Crystal record: Ti2CrIr2NiGa2 (P-4m2)

The starting structure is a calculated one from the Open Quantum Materials Database.

Method
Structure relaxed by PBEsol in the program VASP. Relaxed separately: the machine-learned potential PET-OMat-S and LDA (our DFT code).

Computing times, on virtual CPUs of a shared AMD EPYC server
Method | k-points | One run
PBEsol (VASP) | 9×9×6 | not given
LDA (our DFT code) | 9×9×6 | 72 s on 1 CPU
r2SCAN (our DFT code) | 9×9×6 | 2.7 min on 1 CPU
PET-OMat-S | n/a | under 1 s on 1 CPU
PBEsol+DMFT (w2dynamics) | 10×10×8 | not given
One run is the wall time to compute the 8-atom cell from scratch, at fixed geometry with those k-points, plus any analysis of its bands, orbitals and charges, which differs between methods. DMFT's k-points and times are for primitive cells, which can have fewer atoms, and one run covers its bands and all the iterations of its loop.

The anisotropy is the energy with the spins across an axis, as a mean over such directions, less that with them along it. Here that axis is the crystal's main axis of symmetry. It is the spin-orbit part alone, with no dipolar or shape energy, for a perfectly ordered crystal at 0 K, from the magnetic force theorem on a finer k-mesh than the one listed (in the first method, 15×15×11). In tests on 17 metals, PBEsol gave the measured sign for 16, but came within a factor of two for only 10. Bulk Ti2CrIr2NiGa2 was computed with parallel spins. At its relaxed geometry under PBEsol, the lower of two antiparallel starts ends about 20 meV per magnetic atom higher, and no other order was tried.

Structure
The crystal is tetragonal (P-4m2). Its primitive cell in POSCAR format:
Ti2CrIr2NiGa2
1.0
4.2367 0 0
0 4.2367 0
0 0 5.9918
Ti Cr Ni Ga Ir
2 1 1 2 2
Direct
0 0.5 0.2482
0.5 0 0.7518
0 0 0
0.5 0.5 0.5
0 0.5 0.7475
0.5 0 0.2525
0.5 0.5 0
0 0 0.5

Stability
At 0 K, PBEsol in our DFT code finds no imaginary vibration at the zone centre.

Properties
Property | PBEsol | PET-OMat-S | LDA
Formation energy (eV/atom) | −0.610 | −0.579 | −0.608
Spin moment per atom (μB) | 0.13 | n/a | 0.11
Volume per atom (Å³) | 13.44 | 13.92 | 13.07
Magnetocrystalline anisotropy (positive for an easy axis), in meV/atom | −0.061 | n/a | −0.061

It has no band gap in PBEsol. The hybrid HSE06 in our DFT code has no result, as its electronic state failed the program's own checks. Dynamical mean-field theory (PBEsol+DMFT in w2dynamics; U = 4.5 eV and J = 0.7 eV on Cr d; U = 8.5 eV and J = 0.93 eV on Ni d; U = 3.7 eV and J = 0.57 eV on Ti d) describes the paramagnet at 600 K. Such results depend on U and J. The paramagnet is a metal whose quasiparticles are damped, so its mass enhancement is rough. It has a mass enhancement of 2.2 and unscreened d moments of up to 1.5 μB.